Computed properties of VWTa2Ge2Si6 (I4mm)

VWTa2Ge2Si6 was built from WMoGeSi3 (P4mm; itself made from WSi2 by substitution) by replacing Mo by Ta, then replacing 50% of the W by V in an ordered pattern.

Method
PBEsol: plane-wave DFT (VASP), gave the structure
MACE-MPA-0: machine-learned potential, relaxed for itself

Computing times, on virtual CPUs of a shared server
Method | k-points | One run
PBEsol (VASP) | 6×6×6 | 5.3 min on 1 CPU
revTPSS (VASP) | 6×6×6 | 6.1 min on 2 CPUs
MACE-MPA-0 | n/a | under 1 s on 1 CPU
One run is the wall time to compute the 12-atom cell from scratch, at fixed geometry with those k-points, plus any analysis of its bands, orbitals and charges, which differs between methods.

The density of states is a broadened average over interpolated bands, and can be 20% or more from the value at the Fermi level itself.

Properties
Property | Method and value
Formation energy (eV/atom) | PBEsol gives −0.407, MACE-MPA-0 gives −0.315
Volume per atom (Å³) | PBEsol gives 14.11, MACE-MPA-0 gives 14.33
Bulk modulus (GPa) | MACE-MPA-0 gives 177
Density of states within 0.4 eV of E_F (states/eV per atom) | PBEsol gives 0.29

It has no band gap in PBEsol, and the states at the Fermi level are mainly V d and Ta d.

Stability
At 0 K, MACE-MPA-0 finds no imaginary vibration in a supercell of 48 atoms.

Structure
The crystal is tetragonal, I4mm (No. 107), with a = 4.585 Å, c = 16.105 Å. Its sites are Si 2a (0, 0, 0.1655), 2a (0, 0, 0.6686), 2a (0, 0, 0.3350), 2a (0, 0, 0.8385), 4b (0, 1/2, 0.4177); Ge 4b (0, 1/2, 0.0801); Ta 4b (0, 1/2, 0.2510); V 2a (0, 0, 0.9977); W 2a (0, 0, 0.4970).